Relaxed structures: CsScHgF6

One point defect at a time was put into CsScHgF6: Cs interstitial; H interstitial; O interstitial. The perfect cell has 27 atoms. Its lattice was held, and the atoms relaxed.

CsScHgF6 (P312), relaxed in r2SCAN+D3(BJ)-ATM:
{"group": "P312", "cell": {"a": 5.925, "c": 6.135}, "sites": [["Cs", "1a", 0, 0, 0], ["F", "6l", 0.4058, 0.0349, 0.3128], ["Hg", "1d", "1/3", "2/3", 0.5], ["Sc", "1f", "2/3", "1/3", 0.5]]}

A neutral Cs interstitial in CsScHgF6 (P312), 27-atom cell, spin-polarized, relaxed in r2SCAN (doubtful: a reported test of magnetic order or of stability may not show what is said of it):
{"group": "R3", "cell": {"a": 10.281, "c": 18.589}, "sites": [["Cs", "3a", 0, 0, 0.388], ["Cs", "9b", 0.0464, 0.3769, 0.6626], ["F", "9b", 0.0426, 0.5497, 0.111], ["F", "9b", 0.0786, 0.8503, 0.117], ["F", "9b", 0.0806, 0.5418, 0.4547], ["F", "9b", 0.1686, 0.704, 0.2437], ["F", "9b", 0.1813, 0.1507, 0.9056], ["F", "9b", 0.183, 0.7184, 0.9128], ["Hg", "3a", 0, 0, 0.1725], ["Hg", "3a", 0, 0, 0.6501], ["Hg", "3a", 0, 0, 0.8128], ["Sc", "9b", 0.0025, 0.6757, 0.8461]]}

A neutral Cs interstitial in CsScHgF6 (P312), 27-atom cell, spin-polarized, relaxed in PBEsol (doubtful: a reported test of magnetic order or of stability may not show what is said of it):
{"group": "R3", "cell": {"a": 10.243, "c": 18.497}, "sites": [["Cs", "3a", 0, 0, 0.0357], ["Cs", "9b", 0.0499, 0.379, 0.3195], ["F", "9b", 0.0564, 0.5562, 0.7691], ["F", "9b", 0.0796, 0.5482, 0.1071], ["F", "9b", 0.0823, 0.8523, 0.7741], ["F", "9b", 0.1652, 0.7048, 0.9056], ["F", "9b", 0.1813, 0.1475, 0.5594], ["F", "9b", 0.1856, 0.7252, 0.5679], ["Hg", "3a", 0, 0, 0.3089], ["Hg", "3a", 0, 0, 0.465], ["Hg", "3a", 0, 0, 0.8286], ["Sc", "9b", 0.0065, 0.6672, 0.1692]]}

A neutral Cs interstitial in CsScHgF6 (P312), 27-atom cell, spin-polarized, relaxed in r2SCAN+D3(BJ)-ATM (doubtful: a reported test of magnetic order or of stability may not show what is said of it):
{"group": "R3", "cell": {"a": 10.262, "c": 18.404}, "sites": [["Cs", "3a", 0, 0, 0.3939], ["Cs", "9b", 0.0422, 0.3744, 0.6611], ["F", "9b", 0.0359, 0.5468, 0.1089], ["F", "9b", 0.078, 0.5365, 0.4562], ["F", "9b", 0.0795, 0.8506, 0.1164], ["F", "9b", 0.1706, 0.7013, 0.2416], ["F", "9b", 0.1801, 0.7126, 0.9144], ["F", "9b", 0.1809, 0.151, 0.9066], ["Hg", "3a", 0, 0, 0.1721], ["Hg", "3a", 0, 0, 0.6516], ["Hg", "3a", 0, 0, 0.8127], ["Sc", "9b", 0.0034, 0.6767, 0.846]]}

A neutral H interstitial in CsScHgF6 (P312), 27-atom cell, spin-polarized, relaxed in r2SCAN (doubtful: a reported test of magnetic order or of stability may not show what is said of it):
28
Lattice="-2.968 -5.1406 -6.1964 -5.9359 0 6.1964 -2.968 5.1406 -6.1964" pbc="T T T"
F -4.193 -2.651 -8.015
F -8.504 0.195 -7.917
F -4.42 2.019 -7.932
Cs -5.842 0.044 -6.291
Cs -3.118 4.893 -6.247
F -6.605 -2.159 -4.413
Hg -8.887 -1.357 -4.42
F -9.943 0.878 -4.407
F -7.186 2.068 -4.264
F -3.785 0.128 -4.056
F -3.797 2.995 -4.084
F -4.201 -3.566 -3.96
Hg -2.961 -1.917 -3.094
Sc -8.817 1.835 -3.059
Sc -6.042 -3.466 -3.037
Sc -2.825 1.534 -3.028
Hg -5.762 3.392 -2.98
F -8.256 0.057 -2.403
F -7.903 -3.186 -2.134
H -9.1 -2.87 -1.988
F -4.998 -2.148 -1.928
F -2.475 -0.026 -1.814
F -4.191 2.216 -1.683
F -7.591 2.82 -1.73
Cs -5.842 0.024 -0.11
F -7.29 1.661 1.881
F -3.606 0.091 2.032
F -6.76 -1.599 2.386

A neutral H interstitial in CsScHgF6 (P312), 27-atom cell, spin-polarized, relaxed in PBEsol (doubtful: a reported test of magnetic order or of stability may not show what is said of it):
28
Lattice="-2.957 -5.1217 -6.1657 -5.914 0 6.1657 -2.957 5.1217 -6.1657" pbc="T T T"
F -4.168 -2.663 -7.997
F -8.4 0.207 -7.897
F -4.438 1.974 -7.918
Cs -5.85 0.102 -6.185
Cs -3.121 4.883 -6.168
F -6.612 -2.162 -4.403
F -9.844 0.842 -4.439
Hg -8.881 -1.368 -4.34
F -7.149 2.066 -4.236
F -4.195 -3.512 -3.995
F -3.774 0.148 -4.04
F -3.767 3.021 -4.03
Hg -2.963 -1.888 -3.078
Sc -6.007 -3.459 -3.042
Sc -2.803 1.536 -3.011
Sc -8.791 1.828 -3.048
Hg -5.743 3.373 -2.934
F -8.199 0.098 -2.338
F -7.854 -3.22 -2.081
H -9.013 -2.902 -1.979
F -4.993 -2.131 -1.922
F -2.426 -0.025 -1.808
F -4.208 2.143 -1.675
F -7.625 2.892 -1.738
Cs -5.827 -0.005 -0.091
F -7.29 1.659 1.815
F -3.585 0.086 2.012
F -6.765 -1.626 2.313

A neutral H interstitial in CsScHgF6 (P312), 27-atom cell, spin-polarized, relaxed in r2SCAN+D3(BJ)-ATM (doubtful: a reported test of magnetic order or of stability may not show what is said of it):
28
Lattice="-2.9625 -5.1312 -6.1347 -5.9249 0 6.1347 -2.9625 5.1312 -6.1347" pbc="T T T"
F -4.195 -2.631 -7.915
F -8.518 0.19 -7.81
F -4.398 2.024 -7.832
Cs -5.818 0.02 -6.258
Cs -3.105 4.878 -6.207
F -6.587 -2.153 -4.377
Hg -8.868 -1.35 -4.419
F -9.945 0.887 -4.366
F -7.171 2.058 -4.24
F -3.793 2.981 -4.064
F -3.769 0.122 -4.029
F -4.192 -3.582 -3.91
Hg -2.948 -1.923 -3.069
Sc -6.037 -3.458 -2.997
Sc -2.821 1.532 -2.995
Sc -8.794 1.826 -3.029
Hg -5.751 3.39 -2.96
F -8.246 0.039 -2.388
F -7.894 -3.159 -2.098
H -9.091 -2.841 -1.951
F -4.98 -2.147 -1.895
F -2.49 -0.025 -1.777
F -4.176 2.234 -1.652
F -7.554 2.781 -1.693
Cs -5.84 0.032 -0.126
F -7.264 1.665 1.867
F -3.616 0.094 2.009
F -6.733 -1.583 2.373

A neutral H interstitial in CsScHgF6 (P312), 27-atom cell, spin-polarized, relaxed in HSE06 (doubtful: a reported test of magnetic order or of stability may not show what is said of it):
28
Lattice="-2.98 -5.1614 -6.2704 -5.9599 0 6.2704 -2.98 5.1614 -6.2704" pbc="T T T"
F -4.174 -2.673 -8.137
F -8.446 0.194 -8.062
F -4.491 1.965 -8.107
Cs -5.831 0.095 -6.304
Cs -3.166 4.959 -6.248
Hg -8.894 -1.395 -4.49
F -9.868 0.809 -4.507
F -6.615 -2.157 -4.429
F -7.195 2.085 -4.274
F -3.809 0.151 -4.086
F -3.812 3.046 -4.075
F -4.224 -3.521 -4.018
Sc -6.053 -3.482 -3.071
Hg -3.001 -1.892 -3.102
Sc -2.847 1.551 -3.07
Sc -8.861 1.836 -3.109
Hg -5.805 3.408 -2.983
F -8.256 0.12 -2.384
F -7.908 -3.237 -2.146
H -9.121 -2.905 -2.014
F -5.03 -2.16 -1.94
F -2.423 -0.011 -1.879
F -7.715 2.945 -1.812
F -4.257 2.146 -1.735
Cs -5.928 -0.052 -0.072
F -7.367 1.67 1.885
F -3.611 0.103 2.08
F -6.856 -1.69 2.339

A neutral O interstitial in CsScHgF6 (P312), 27-atom cell, relaxed in r2SCAN:
28
Lattice="-2.968 -5.1406 -6.1964 -5.9359 0 6.1964 -2.968 5.1406 -6.1964" pbc="T T T"
F -4.696 1.882 -8.383
F -8.233 0.227 -8.211
F -4.955 -2.096 -8.105
Cs -5.978 0.041 -6.256
F -9.45 0.294 -4.467
F -6.966 -2.117 -4.368
F -7.238 2.032 -4.359
F -4.271 -3.172 -4.311
F -3.675 0.293 -4.298
F -3.913 3.159 -4.242
Sc -8.97 1.857 -3.323
Sc -5.961 -3.398 -3.183
Hg -3.045 -1.631 -3.194
Hg -8.927 -1.644 -3.127
Sc -2.967 1.781 -3.124
Hg -5.941 3.471 -3.113
F -7.643 -3.335 -2.091
O -8.162 0.177 -2.114
F -7.999 3.121 -2.079
F -5.027 -2.021 -2.036
F -2.363 0.189 -2.002
F -4.64 1.965 -1.992
F -8.722 0.262 -0.782
Cs -0.04 0.057 -0.06
Cs -5.763 0.099 -0.018
F -6.987 -1.936 1.788
F -3.509 0.178 1.828
F -7.196 1.978 1.968

A neutral O interstitial in CsScHgF6 (P312), 27-atom cell, relaxed in PBEsol:
28
Lattice="-2.957 -5.1217 -6.1657 -5.914 0 6.1657 -2.957 5.1217 -6.1657" pbc="T T T"
F -4.67 1.89 -8.324
F -8.189 0.221 -8.177
F -4.972 -2.09 -8.046
Cs -5.959 0.044 -6.228
F -9.425 0.318 -4.459
F -4.249 -3.168 -4.294
F -6.927 -2.095 -4.348
F -3.647 0.291 -4.296
F -7.204 2.018 -4.344
F -3.889 3.142 -4.242
Sc -8.937 1.861 -3.308
Sc -5.943 -3.378 -3.163
Hg -3.035 -1.626 -3.181
Hg -8.907 -1.636 -3.111
Sc -2.964 1.774 -3.105
Hg -5.918 3.467 -3.115
F -7.604 -3.322 -2.057
O -8.16 0.156 -2.106
F -5.004 -2.017 -2.009
F -2.358 0.185 -1.982
F -4.645 1.935 -1.995
F -7.952 3.088 -2.047
F -8.683 0.242 -0.764
Cs -0.036 0.054 -0.068
Cs -5.744 0.095 -0.032
F -6.942 -1.902 1.781
F -3.519 0.192 1.811
F -7.152 1.971 1.972

A neutral O interstitial in CsScHgF6 (P312), 27-atom cell, relaxed in r2SCAN+D3(BJ)-ATM:
28
Lattice="-2.9625 -5.1312 -6.1347 -5.9249 0 6.1347 -2.9625 5.1312 -6.1347" pbc="T T T"
F -4.695 1.859 -8.305
F -8.219 0.231 -8.115
F -4.926 -2.098 -8.001
Cs -3.001 -5.075 -6.186
Cs -5.969 0.037 -6.189
F -6.964 -2.128 -4.351
F -9.412 0.282 -4.449
F -4.262 -3.157 -4.284
F -7.225 2.041 -4.336
F -3.685 0.3 -4.247
F -3.902 3.161 -4.195
Sc -8.957 1.851 -3.303
Sc -5.95 -3.396 -3.159
Hg -3.041 -1.626 -3.155
Hg -8.904 -1.64 -3.095
Sc -2.957 1.782 -3.082
Hg -5.932 3.461 -3.069
F -7.637 -3.345 -2.077
O -8.14 0.186 -2.087
F -8 3.124 -2.059
F -5.033 -2.011 -2.012
F -2.357 0.185 -1.963
F -4.621 1.98 -1.938
F -8.702 0.277 -0.757
Cs -5.75 0.101 -0.009
F -6.991 -1.945 1.744
F -3.477 0.167 1.787
F -7.187 1.973 1.938

A neutral O interstitial in CsScHgF6 (P312), 27-atom cell, relaxed in HSE06:
28
Lattice="-2.98 -5.1614 -6.2704 -5.9599 0 6.2704 -2.98 5.1614 -6.2704" pbc="T T T"
F -4.696 1.937 -8.476
F -5.01 -2.074 -8.257
F -8.264 0.221 -8.333
Cs -6.002 0.052 -6.338
F -9.528 0.307 -4.477
F -6.971 -2.097 -4.371
F -7.27 2.025 -4.389
F -4.289 -3.195 -4.339
F -3.693 0.277 -4.327
F -3.952 3.144 -4.31
Sc -8.998 1.861 -3.348
Sc -5.976 -3.404 -3.204
Hg -8.968 -1.667 -3.175
Hg -3.043 -1.638 -3.244
Sc -2.993 1.787 -3.172
Hg -5.965 3.491 -3.171
F -7.648 -3.312 -2.099
F -5.008 -2.044 -2.063
O -8.225 0.155 -2.148
F -2.365 0.207 -2.054
F -4.672 1.968 -2.052
F -8.005 3.119 -2.114
F -8.749 0.218 -0.828
Cs -5.781 0.085 -0.036
F -6.988 -1.938 1.843
F -3.573 0.199 1.898
F -7.234 1.99 2.004
Cs -5.993 0.048 6.198
